Relaxed structures: TiAuZnGa

In TiAuZnGa, a fraction x of the Ga atoms was replaced by Al. Every composition used one cell of 12 atoms with 3 of these sites, and the atoms and the lattice relaxed.

TiAuZnGa (P-1), relaxed in r2SCAN (our DFT code):
{"group": "P-1", "cell": {"a": 3.891, "b": 3.917, "c": 4.102, "alpha": 90.01, "beta": 90.03, "gamma": 90.0}, "sites": [["Au", "1g", 0, 0.5, 0.5], ["Ga", "1e", 0.5, 0.5, 0], ["Ti", "1a", 0, 0, 0], ["Zn", "1f", 0.5, 0, 0.5]]}

TiAuZnGa (P-1), relaxed in PBEsol (our DFT code):
{"group": "P-1", "cell": {"a": 3.863, "b": 3.904, "c": 4.069, "alpha": 90.02, "beta": 90.03, "gamma": 90.02}, "sites": [["Au", "1g", 0, 0.5, 0.5], ["Ga", "1e", 0.5, 0.5, 0], ["Ti", "1a", 0, 0, 0], ["Zn", "1f", 0.5, 0, 0.5]]}

TiAuZnGa (P-1), relaxed in BEEF-vdW (VASP):
{"group": "P-1", "cell": {"a": 3.928, "b": 3.977, "c": 4.192, "alpha": 89.98, "beta": 89.99, "gamma": 89.97}, "sites": [["Au", "1g", 0, 0.5, 0.5], ["Ga", "1e", 0.5, 0.5, 0], ["Ti", "1a", 0, 0, 0], ["Zn", "1f", 0.5, 0, 0.5]]}

TiAuZnGa (started in P-1), relaxed in r2SCAN+D3(BJ)-ATM (our DFT code):
{"group": "P2/m", "cell": {"a": 3.875, "b": 3.908, "c": 4.086, "beta": 90.03}, "sites": [["Au", "1f", 0, 0.5, 0.5], ["Ga", "1e", 0.5, 0.5, 0], ["Ti", "1a", 0, 0, 0], ["Zn", "1g", 0.5, 0, 0.5]]}

TiAuZnGa (P-1), relaxed in HSE06 (our DFT code):
{"group": "P-1", "cell": {"a": 3.897, "b": 3.905, "c": 4.15, "alpha": 89.97, "beta": 89.98, "gamma": 89.93}, "sites": [["Au", "1f", 0.5, 0, 0.5], ["Ga", "1e", 0.5, 0.5, 0], ["Ti", "1a", 0, 0, 0], ["Zn", "1g", 0, 0.5, 0.5]]}

TiAuZnGa (P-1), relaxed in LDA (SIESTA):
{"group": "P-1", "cell": {"a": 3.825, "b": 3.86, "c": 4.026, "alpha": 90.01, "beta": 90.02, "gamma": 90.01}, "sites": [["Au", "1g", 0, 0.5, 0.5], ["Ga", "1e", 0.5, 0.5, 0], ["Ti", "1a", 0, 0, 0], ["Zn", "1f", 0.5, 0, 0.5]]}

Ti3Au3Zn3AlGa2 (P-1), relaxed in PBEsol (our DFT code):
{"group": "P-1", "cell": {"a": 5.52, "b": 5.585, "c": 6.833, "alpha": 87.89, "beta": 89.06, "gamma": 61.02}, "sites": [["Al", "1f", 0.5, 0, 0.5], ["Au", "1h", 0.5, 0.5, 0.5], ["Au", "2i", 0.1735, 0.1633, 0.8285], ["Ga", "2i", 0.1665, 0.6683, 0.8341], ["Ti", "1b", 0, 0, 0.5], ["Ti", "2i", 0.3294, 0.3396, 0.1633], ["Zn", "1g", 0, 0.5, 0.5], ["Zn", "2i", 0.3303, 0.8384, 0.1678]]}

Ti3Au3Zn3AlGa2 (P-1), relaxed in BEEF-vdW (VASP):
{"group": "P-1", "cell": {"a": 5.614, "b": 5.707, "c": 6.973, "alpha": 87.35, "beta": 88.93, "gamma": 61.27}, "sites": [["Al", "1f", 0.5, 0, 0.5], ["Au", "1h", 0.5, 0.5, 0.5], ["Au", "2i", 0.1743, 0.1625, 0.8275], ["Ga", "2i", 0.1666, 0.6679, 0.8352], ["Ti", "1b", 0, 0, 0.5], ["Ti", "2i", 0.3295, 0.3389, 0.1639], ["Zn", "1g", 0, 0.5, 0.5], ["Zn", "2i", 0.3304, 0.8384, 0.1684]]}

Ti3Au3Zn3AlGa2 (P-1), relaxed in r2SCAN+D3(BJ)-ATM (our DFT code):
{"group": "P-1", "cell": {"a": 5.529, "b": 5.603, "c": 6.85, "alpha": 87.83, "beta": 89.14, "gamma": 61.03}, "sites": [["Al", "1f", 0.5, 0, 0.5], ["Au", "1h", 0.5, 0.5, 0.5], ["Au", "2i", 0.1738, 0.1633, 0.8282], ["Ga", "2i", 0.1664, 0.6686, 0.8342], ["Ti", "1b", 0, 0, 0.5], ["Ti", "2i", 0.3295, 0.3395, 0.1633], ["Zn", "1g", 0, 0.5, 0.5], ["Zn", "2i", 0.3305, 0.8384, 0.168]]}

Ti3Au3Zn3AlGa2 (P-1), relaxed in HSE06 (our DFT code):
{"group": "P-1", "cell": {"a": 5.547, "b": 5.654, "c": 6.898, "alpha": 87.55, "beta": 89.38, "gamma": 61.07}, "sites": [["Al", "1f", 0.5, 0, 0.5], ["Au", "1h", 0.5, 0.5, 0.5], ["Au", "2i", 0.1735, 0.1633, 0.8286], ["Ga", "2i", 0.1667, 0.668, 0.834], ["Ti", "1b", 0, 0, 0.5], ["Ti", "2i", 0.3295, 0.3388, 0.1637], ["Zn", "1g", 0, 0.5, 0.5], ["Zn", "2i", 0.3305, 0.8377, 0.1677]]}

Ti3Au3Zn3AlGa2 (P-1), relaxed in LDA (SIESTA):
{"group": "P-1", "cell": {"a": 5.46, "b": 5.523, "c": 6.759, "alpha": 87.89, "beta": 89.0, "gamma": 61.06}, "sites": [["Al", "1f", 0.5, 0, 0.5], ["Au", "1h", 0.5, 0.5, 0.5], ["Au", "2i", 0.1738, 0.1637, 0.8285], ["Ga", "2i", 0.1663, 0.6688, 0.8348], ["Ti", "1b", 0, 0, 0.5], ["Ti", "2i", 0.3295, 0.3392, 0.1636], ["Zn", "1g", 0, 0.5, 0.5], ["Zn", "2i", 0.3297, 0.8382, 0.1676]]}

Ti3Au3Zn3Al2Ga (P-1), relaxed in PBEsol (our DFT code):
{"group": "P-1", "cell": {"a": 5.541, "b": 5.563, "c": 6.831, "alpha": 88.19, "beta": 88.64, "gamma": 61.05}, "sites": [["Al", "2i", 0.1663, 0.6648, 0.3334], ["Au", "1e", 0.5, 0.5, 0], ["Au", "2i", 0.1608, 0.17, 0.3377], ["Ga", "1d", 0.5, 0, 0], ["Ti", "1a", 0, 0, 0], ["Ti", "2i", 0.3377, 0.327, 0.6702], ["Zn", "1c", 0, 0.5, 0], ["Zn", "2i", 0.3354, 0.8288, 0.6656]]}

TiAuZnAl (P2/m), relaxed in r2SCAN (our DFT code):
{"group": "P2/m", "cell": {"a": 3.877, "b": 4.004, "c": 4.015, "beta": 90.08}, "sites": [["Al", "1g", 0.5, 0, 0.5], ["Au", "1f", 0, 0.5, 0.5], ["Ti", "1a", 0, 0, 0], ["Zn", "1e", 0.5, 0.5, 0]]}

TiAuZnAl (P2/m), relaxed in PBEsol (our DFT code):
{"group": "P2/m", "cell": {"a": 3.858, "b": 3.977, "c": 4.0, "beta": 90.08}, "sites": [["Al", "1g", 0.5, 0, 0.5], ["Au", "1f", 0, 0.5, 0.5], ["Ti", "1a", 0, 0, 0], ["Zn", "1e", 0.5, 0.5, 0]]}

TiAuZnAl (started in P2/m), relaxed in BEEF-vdW (VASP):
{"group": "P-1", "cell": {"a": 3.905, "b": 4.069, "c": 4.075, "alpha": 90.01, "beta": 90.0, "gamma": 90.09}, "sites": [["Al", "1e", 0.5, 0.5, 0], ["Au", "1g", 0, 0.5, 0.5], ["Ti", "1a", 0, 0, 0], ["Zn", "1f", 0.5, 0, 0.5]]}

TiAuZnAl (started in P2/m), relaxed in r2SCAN+D3(BJ)-ATM (our DFT code):
{"group": "P-1", "cell": {"a": 3.863, "b": 3.991, "c": 4.002, "alpha": 90.01, "beta": 90.09, "gamma": 90.0}, "sites": [["Al", "1f", 0.5, 0, 0.5], ["Au", "1g", 0, 0.5, 0.5], ["Ti", "1a", 0, 0, 0], ["Zn", "1e", 0.5, 0.5, 0]]}

TiAuZnAl (started in P2/m), relaxed in HSE06 (our DFT code):
{"group": "P-1", "cell": {"a": 3.878, "b": 4.009, "c": 4.04, "alpha": 90.02, "beta": 90.03, "gamma": 90.07}, "sites": [["Al", "1e", 0.5, 0.5, 0], ["Au", "1g", 0, 0.5, 0.5], ["Ti", "1a", 0, 0, 0], ["Zn", "1f", 0.5, 0, 0.5]]}
